Relaxed structures: Nb4Pt5Sn5

One point defect at a time was put into Nb4Pt5Sn5: Sn vacancy (4-fold site); Nb-on-Sn antisite (4-fold site); Pt vacancy (8-fold site). The perfect cell has 28 atoms. Its lattice was held, and the atoms relaxed.

Nb4Pt5Sn5 (I-4), relaxed in r2SCAN:
{"group": "I-4", "cell": {"a": 9.829, "c": 6.247}, "sites": [["Nb", "8g", 0.0986, 0.301, 0.9968], ["Pt", "2c", 0, 0.5, 0.25], ["Pt", "8g", 0.1081, 0.7853, 0.775], ["Sn", "2a", 0, 0, 0], ["Sn", "8g", 0.0872, 0.2797, 0.491]]}

Nb4Pt5Sn5 (I-4), relaxed in PBEsol:
{"group": "I-4", "cell": {"a": 9.778, "c": 6.211}, "sites": [["Nb", "8g", 0.0987, 0.3011, 0.997], ["Pt", "2c", 0, 0.5, 0.25], ["Pt", "8g", 0.1079, 0.7854, 0.7749], ["Sn", "2a", 0, 0, 0], ["Sn", "8g", 0.0871, 0.2799, 0.4906]]}

A neutral Sn vacancy (4-fold site) in Nb4Pt5Sn5 (I-4), 28-atom cell, spin-polarized, relaxed in r2SCAN:
27
Lattice="-4.9146 4.9146 3.1237 4.9146 4.9146 3.1237 0 9.8292 -6.2474" pbc="T T T"
Nb -0.97 11.767 -4.661
Pt 1.076 12.623 -3.325
Pt -4.909 14.722 -3.118
Pt -2.81 10.882 -2.958
Sn -2.724 15.59 -1.654
Nb -1.969 8.863 -1.58
Nb 1.932 10.825 -1.596
Sn 2.734 13.898 -1.64
Sn 0.831 7.654 -1.479
Sn -0.864 12.031 -1.517
Nb -3.959 12.785 -1.535
Pt 3.835 11.95 -0.156
Pt -0.013 9.851 0.001
Pt -2.076 3.876 0.201
Pt 2.114 5.974 0.194
Pt -2.136 13.684 0.164
Nb 3.003 3.894 1.505
Nb -2.972 5.9 1.543
Sn -2.175 8.957 1.496
Sn 2.169 10.701 1.515
Nb 1.039 7.922 1.6
Nb -1.008 11.773 1.602
Sn -0.023 14.745 1.564
Sn 4.065 7.064 1.657
Pt -1.016 7 2.903
Pt 1.032 12.637 2.967
Sn 0.878 7.647 4.744

A neutral Sn vacancy (4-fold site) in Nb4Pt5Sn5 (I-4), 28-atom cell, spin-polarized, relaxed in PBEsol:
27
Lattice="-4.8892 4.8892 3.1057 4.8892 4.8892 3.1057 0 9.7784 -6.2114" pbc="T T T"
Nb -0.974 11.68 -4.642
Pt 1.053 12.576 -3.328
Pt -2.799 10.814 -2.94
Sn -2.71 15.513 -1.65
Nb -1.955 8.816 -1.566
Nb 1.913 10.784 -1.595
Sn 2.715 13.819 -1.637
Sn 0.825 7.615 -1.461
Sn -0.863 11.974 -1.509
Nb -3.938 12.716 -1.527
Pt 3.816 11.888 -0.155
Pt -0.012 9.807 0.001
Pt 0.01 19.529 0.003
Pt -2.049 3.852 0.214
Pt 2.098 5.938 0.209
Pt -2.13 13.619 0.165
Nb 3 3.872 1.491
Nb -2.952 5.868 1.534
Sn -2.166 8.916 1.489
Sn 2.162 10.641 1.508
Nb 1.04 7.893 1.598
Nb -1.01 11.714 1.598
Sn -0.028 14.668 1.556
Sn 4.051 7.031 1.651
Pt -1.003 6.965 2.881
Pt 1.026 12.573 2.948
Sn 0.878 7.601 4.716

A neutral Nb-on-Sn antisite (4-fold site) in Nb4Pt5Sn5 (I-4), 28-atom cell, spin-polarized, relaxed in r2SCAN:
28
Lattice="-4.9146 4.9146 3.1237 4.9146 4.9146 3.1237 0 9.8292 -6.2474" pbc="T T T"
Nb -0.981 11.732 -4.672
Pt 1.013 12.667 -3.325
Pt -2.818 10.882 -2.975
Nb -1.963 8.872 -1.573
Nb 1.953 10.784 -1.568
Nb -3.953 12.784 -1.554
Sn 2.718 13.862 -1.633
Sn -2.74 15.602 -1.617
Sn 0.849 7.661 -1.494
Sn -0.868 12 -1.518
Pt 3.85 11.949 -0.154
Pt -0.006 9.844 0.01
Pt -0.005 19.639 -0.01
Pt -1.993 3.926 0.225
Pt 2.051 5.962 0.201
Pt -2.122 13.679 0.158
Nb 2.98 3.929 1.539
Nb -3.002 5.903 1.549
Sn -2.157 8.966 1.543
Sn 2.181 10.706 1.526
Nb 0.038 4.901 1.569
Sn 4.034 7.099 1.618
Nb 0.983 7.916 1.575
Nb -0.964 11.801 1.58
Sn -0.011 14.751 1.56
Pt -1.01 6.914 2.899
Pt 1.055 12.654 2.972
Sn 0.887 7.661 4.693

A neutral Nb-on-Sn antisite (4-fold site) in Nb4Pt5Sn5 (I-4), 28-atom cell, spin-polarized, relaxed in PBEsol:
28
Lattice="-4.8892 4.8892 3.1057 4.8892 4.8892 3.1057 0 9.7784 -6.2114" pbc="T T T"
Nb -0.977 11.671 -4.653
Pt 1.004 12.629 -3.317
Pt -2.8 10.822 -2.956
Nb -1.95 8.823 -1.561
Nb 1.941 10.736 -1.56
Sn 2.709 13.793 -1.624
Sn -2.731 15.526 -1.607
Sn 0.845 7.62 -1.478
Sn -0.858 11.941 -1.507
Nb -3.928 12.718 -1.545
Pt 3.835 11.888 -0.153
Pt -0.006 9.797 0.009
Pt 0 19.537 -0.01
Pt -1.983 3.907 0.216
Pt 2.019 5.905 0.212
Pt -2.112 13.613 0.159
Nb 2.981 3.898 1.532
Nb -2.983 5.875 1.54
Sn -2.144 8.917 1.53
Sn 2.166 10.652 1.512
Nb 0.024 4.878 1.558
Sn 4.007 7.052 1.604
Nb 0.982 7.878 1.568
Nb -0.967 11.736 1.573
Sn -0.011 14.675 1.552
Pt -0.995 6.879 2.886
Pt 1.043 12.588 2.955
Sn 0.889 7.621 4.671

A neutral Pt vacancy (8-fold site) in Nb4Pt5Sn5 (I-4), 28-atom cell, relaxed in r2SCAN:
27
Lattice="-4.9146 4.9146 3.1237 4.9146 4.9146 3.1237 0 9.8292 -6.2474" pbc="T T T"
Nb -0.939 11.712 -4.721
Pt 1.081 12.622 -3.293
Pt -2.801 10.9 -2.984
Sn 2.861 13.924 -1.692
Sn -2.868 15.566 -1.692
Nb -1.967 8.872 -1.586
Nb 1.959 10.799 -1.59
Nb -3.973 12.858 -1.614
Sn 0.861 7.666 -1.511
Sn -0.86 12.006 -1.528
Pt 3.848 11.956 -0.164
Pt 0 9.834 0.003
Pt -2.116 13.684 0.142
Pt 2.119 5.982 0.174
Sn -2.17 8.966 1.525
Sn 2.175 10.688 1.522
Sn 0.003 14.758 1.549
Nb 3.034 3.964 1.6
Sn -0.003 4.901 1.574
Nb -3.026 5.852 1.602
Nb 0.964 7.868 1.6
Nb -0.968 11.797 1.585
Sn 4.094 6.96 1.696
Pt -1.071 7.018 2.976
Pt 1.059 12.635 2.978
Pt 2.798 8.751 3.295
Sn 0.821 7.764 4.802

A neutral Pt vacancy (8-fold site) in Nb4Pt5Sn5 (I-4), 28-atom cell, relaxed in PBEsol:
27
Lattice="-4.8892 4.8892 3.1057 4.8892 4.8892 3.1057 0 9.7784 -6.2114" pbc="T T T"
Nb -0.932 11.655 -4.687
Pt 1.081 12.562 -3.27
Pt -2.786 10.841 -2.971
Sn 2.865 13.856 -1.69
Sn -2.87 15.483 -1.692
Nb -1.959 8.824 -1.575
Nb 1.947 10.745 -1.579
Nb -3.951 12.785 -1.602
Sn 0.853 7.63 -1.5
Sn -0.853 11.944 -1.517
Pt 3.828 11.891 -0.163
Pt -0.003 9.784 0.004
Pt -2.109 13.618 0.136
Pt 2.106 5.952 0.171
Sn -2.159 8.922 1.513
Sn 2.163 10.628 1.511
Sn 0.002 14.68 1.538
Nb 3.016 3.944 1.586
Sn -0.002 4.878 1.567
Nb -3.003 5.822 1.587
Nb 0.959 7.83 1.59
Nb -0.967 11.737 1.573
Sn 4.076 6.905 1.696
Pt -1.065 6.983 2.964
Pt 1.048 12.566 2.963
Pt 2.789 8.702 3.274
Sn 0.815 7.738 4.783
